Relaxed structures: ScMnGe

In ScMnGe, a fraction x of the Sc atoms was replaced by Hf. Every composition used one cell of 9 atoms with 3 of these sites, and the atoms and the lattice relaxed.

ScMnGe (P-62m), spin-polarized, relaxed in HSE12s:
{"group": "P-62m", "cell": {"a": 6.997, "c": 3.948}, "sites": [["Ge", "1a", 0, 0, 0], ["Ge", "2d", "1/3", "2/3", 0.5], ["Mn", "3g", 0, 0.2546, 0.5], ["Sc", "3f", 0, 0.5956, 0]]}

HfSc2Mn3Ge3 (Amm2), spin-polarized, relaxed in PBEsol:
{"group": "Amm2", "cell": {"a": 3.823, "b": 11.289, "c": 6.51}, "sites": [["Ge", "2a", 0, 0, 0.9962], ["Ge", "4e", 0.5, 0.1674, 0.5006], ["Hf", "2a", 0, 0, 0.4147], ["Mn", "2b", 0.5, 0, 0.7659], ["Mn", "4e", 0.5, 0.115, 0.119], ["Sc", "4d", 0, 0.2081, 0.792]]}

HfSc2Mn3Ge3 (Amm2), spin-polarized, relaxed in HSE06:
{"group": "Amm2", "cell": {"a": 3.87, "b": 11.901, "c": 6.953}, "sites": [["Ge", "2a", 0, 0, 0.9999], ["Ge", "4e", 0.5, 0.1655, 0.4997], ["Hf", "2a", 0, 0, 0.4061], ["Mn", "2b", 0.5, 0, 0.746], ["Mn", "4e", 0.5, 0.1255, 0.1287], ["Sc", "4d", 0, 0.2037, 0.7955]]}

HfSc2Mn3Ge3 (Amm2), spin-polarized, relaxed in HSE12s:
{"group": "Amm2", "cell": {"a": 3.903, "b": 11.981, "c": 7.01}, "sites": [["Ge", "2a", 0, 0, 0.0009], ["Ge", "4e", 0.5, 0.1651, 0.4995], ["Hf", "2a", 0, 0, 0.4061], ["Mn", "2b", 0.5, 0, 0.7467], ["Mn", "4e", 0.5, 0.1259, 0.1282], ["Sc", "4d", 0, 0.2035, 0.7954]]}

Hf2ScMn3Ge3 (Amm2), spin-polarized, relaxed in PBEsol (doubtful: two programs disagree under PBEsol):
{"group": "Amm2", "cell": {"a": 3.787, "b": 11.309, "c": 6.52}, "sites": [["Ge", "2a", 0, 0, 0.9959], ["Ge", "4e", 0.5, 0.1655, 0.5011], ["Hf", "4d", 0, 0.2078, 0.2075], ["Mn", "2b", 0.5, 0, 0.2349], ["Mn", "4e", 0.5, 0.1199, 0.8843], ["Sc", "2a", 0, 0, 0.5834]]}

HfMnGe (P-62m), spin-polarized, relaxed in r2SCAN (doubtful: two programs disagree under PBEsol):
{"group": "P-62m", "cell": {"a": 6.754, "c": 3.774}, "sites": [["Ge", "1a", 0, 0, 0], ["Ge", "2d", "1/3", "2/3", 0.5], ["Hf", "3f", 0, 0.5877, 0], ["Mn", "3g", 0, 0.2478, 0.5]]}

HfMnGe (P-62m), spin-polarized, relaxed in HSE06:
{"group": "P-62m", "cell": {"a": 6.826, "c": 3.821}, "sites": [["Ge", "1a", 0, 0, 0], ["Ge", "2d", "1/3", "2/3", 0.5], ["Hf", "3f", 0, 0.5878, 0], ["Mn", "3g", 0, 0.2502, 0.5]]}

HfMnGe (P-62m), spin-polarized, relaxed in HSE12s:
{"group": "P-62m", "cell": {"a": 6.868, "c": 3.864}, "sites": [["Ge", "1a", 0, 0, 0], ["Ge", "2d", "1/3", "2/3", 0.5], ["Hf", "3f", 0, 0.5867, 0], ["Mn", "3g", 0, 0.2499, 0.5]]}
